Relaxed structures: In8GaSn6

Films of In8GaSn6 were cut with (0001) or (10-11) faces. Each has the bulk's composition, and bare surfaces. Indices refer to the conventional cell of the ordered crystal (R-3). The in-plane lattice was held at the bulk's, and all atoms relaxed.

In8GaSn6 (R-3), relaxed in r2SCAN (doubtful: it relaxed to a cell whose proportions differ from the given one's by over 8%):
{"group": "R-3", "cell": {"a": 8.927, "c": 17.92}, "sites": [["Ga", "3a", 0, 0, 0], ["In", "6c", 0, 0, 0.4173], ["In", "18f", 0.0851, 0.5134, 0.8186], ["Sn", "18f", 0.0416, 0.5514, 0.3643]]}

The (0001) surface of In8GaSn6 (R-3), 12.7 Å film, relaxed in PBEsol:
30
Lattice="8.4374 0 0 -4.2187 7.307 0 0 0 24.6392" pbc="T T F"
In 4.581 0.608 6.669
In 2.455 3.036 6.669
In 5.62 3.663 6.669
In 0 4.871 7.015
Sn 2.065 0.509 8.617
Sn 6.964 1.534 8.617
Sn 3.627 5.264 8.617
Ga 4.219 2.436 9.379
Sn 1.266 3.403 9.71
Sn -1.905 4.51 9.71
Sn 0.639 6.702 9.71
In 0 0 10.838
In 2.92 1.039 11.822
In 6.078 2.01 11.822
In 3.658 4.259 11.822
In 0.56 3.048 12.817
In -1.859 5.298 12.817
In 1.299 6.268 12.817
In 0 0 13.801
Sn 3.58 0.605 14.929
Sn 6.123 2.797 14.929
Sn 2.953 3.904 14.929
Ga 0 4.871 15.26
Sn 0.592 2.043 16.022
Sn -2.745 5.773 16.022
Sn 2.153 6.798 16.022
In 4.219 2.436 17.624
In -1.402 3.644 17.97
In 1.764 4.271 17.97
In -0.362 6.699 17.97

The (10-11) surface of In8GaSn6 (R-3), 13.6 Å film, relaxed in PBEsol:
30
Lattice="7.9867 -0.0003 0 -3.5295 7.1644 0 0 0 25.6213" pbc="T T F"
In -0.253 5.335 6.672
Sn 3.823 2.097 6.801
In -0.975 2.366 7.19
Sn 4.813 4.898 7.85
In 2.205 6.754 7.84
In 1.785 3.595 8.596
Sn 2.306 0.29 8.804
Ga 4.729 2.115 9.48
Sn -0.999 4.228 9.975
In -0.441 1.02 10.082
In 3.635 5.059 10.763
Sn 0.909 6.705 10.974
In 2.118 2.145 11.552
Sn 5.183 2.653 12.225
In -1.782 6.144 12.47
In 7.167 0.443 13.151
Sn 0.202 3.934 13.396
In 3.267 4.442 14.069
Sn 0.947 7.046 14.647
In 1.75 1.528 14.859
In -2.16 5.567 15.539
Sn 6.384 2.359 15.646
Ga 0.656 4.472 16.142
Sn 3.079 6.296 16.818
In 3.6 2.991 17.025
Sn 0.573 1.689 17.772
In -0.349 6.997 17.781
In -1.626 4.221 18.431
Sn 1.562 4.49 18.82
In 5.638 1.252 18.95
